Crystal record: V3In (Cmmm)

This crystal was built from V3Zn (Cmmm) by replacing Zn by In.

The geometry is from r2SCAN (our DFT code, 500 eV cutoff) under symmetry constraints. Values from the hybrid HSE06 (our DFT code) follow a separate relaxation.

Computing times, on virtual CPUs of a shared AMD EPYC server
Method | k-points | One run
r2SCAN (our DFT code) | 16×16×5 | 61 s on 1 CPU
SCAN (VASP) | 16×16×5 | not given
MS-B86bl (VASP) | 16×16×5 | not given
HSE12s (our DFT code) | 13×13×4 | 44 s on 4 CPUs
HSE06 (our DFT code) | 13×13×4 | 46 s on 4 CPUs
One run is the wall time to compute the 4-atom cell from scratch, at fixed geometry with those k-points, plus any analysis of its bands, orbitals and charges, which differs between methods.

A machine-learned potential finds that this structure, once disturbed, distorts and gains at least 6 meV per atom. The plasma energy is the unscreened one, from the bands' slopes on the Fermi surface, which was sampled on a fine grid of its own, and not on the k-mesh. It is not the plasmon's energy, which is shifted by transitions between bands. Among metals that have been measured, Drude fits to optical data mostly come within 10% of such values for simple and noble metals. They are up to about 40% lower for transition metals and their compounds, and lower still for strongly correlated ones. The mean over directions is a root mean square. The product ρλ of resistivity and mean free path follows from the Fermi surface alone, which was sampled on a fine grid of its own, and not on the k-mesh. It assumes one mean free path λ for all electrons, and gives neither ρ nor λ by itself. The smaller it is, the less resistivity a thin film's or wire's surfaces add. As a guide to real films it is rough: among metals that have been measured, fits to resistivity against thickness match it for some, and are larger for most, at times tenfold. The mean over directions is a harmonic one. HSE06 tends to make a metal's bands too wide and its moments too large, so a GGA is often nearer to measurement.

{"space_group": "Cmmm (No. 65)", "abc_angstrom": [3.21, 4.516, 8.478], "angles": [90, 90, 90], "sites": [["V", "2a", 0, 0, 0], ["V", "4l", 0, 0.5, 0.2213], ["In", "2d", 0, 0, 0.5]]}

At 0 K, PBEsol in our DFT code finds it unstable against strain, though the hybrid HSE12s in our DFT code finds no imaginary vibration at the zone centre. In r2SCAN it is unstable against its elements.

Property | Method and value
Formation energy (eV/atom) | r2SCAN gives 0.141, HSE06 gives 0.132
Volume per atom (Å³) | r2SCAN gives 15.36, HSE06 gives 15.19
Drude plasma energy (mean over directions), in eV | r2SCAN gives 4.38
Resistivity times mean free path, ρλ (mean over directions), in 10⁻¹⁶ Ω m² | r2SCAN gives 8.54

It has no band gap in r2SCAN, and the states at the Fermi level are mainly V d. It has none in HSE12s or HSE06 either.